Monoclinic Cu4GaVSe8 from first principles

The starting structure is that of Cu2GeSe4 (I-42m), with Ge replaced by equal parts of Ga and V in one ordered arrangement.

VASP relaxed the cell in PBE, with PBE PAW potentials (V_sv, Cu, Ga_d, Se), a 500 eV cutoff, Gaussian smearing of 0.1 eV. A copy was also relaxed with the machine-learned potential PET-OMAD-S and TPSS (VASP).

Computing times, on virtual CPUs of a shared server
Method | k-points | One run
PBE (VASP) | 7×7×3 | 3 min on 12 CPUs
TPSS (VASP) | 7×7×3 | 8.1 min on 16 CPUs
PET-OMAD-S | n/a | under 1 s on 1 CPU
One run is the wall time to compute the 14-atom cell from scratch, at fixed geometry with those k-points, plus any analysis of its bands, orbitals and charges, which differs between methods.

The density of states is a broadened average over interpolated bands, and can be 20% or more from the value at the Fermi level itself.

The crystal is monoclinic, C2 (No. 5), with a = 12.122 Å, b = 5.318 Å, c = 11.327 Å, β = 117.8°. Its sites are V 2b (0, 0.496, 1/2); Cu 4c (0.2523, 0.019, 0.6242), 4c (0.2485, 0.988, 0.1271); Ga 2a (0, 0.495, 0); Se 4c (0.1140, 0.251, 0.4274), 4c (0.3777, 0.249, 0.3199), 4c (0.3755, 0.725, 0.0673), 4c (0.1138, 0.773, 0.1904).

Property | Method and value
Formation energy (eV/atom) | PBE gives −0.236, PET-OMAD-S gives −0.205
Volume per atom (Å³) | PBE gives 23.06, PET-OMAD-S gives 20.96, TPSS gives 22.12
Density of states within 0.4 eV of E_F (states/eV per atom) | PBE gives 0.71, TPSS gives 0.66

It has no band gap in PBE, and the states at the Fermi level are mainly Se p and Cu d.

At 0 K, PET-OMAD-S finds almost no stiffness against one strain.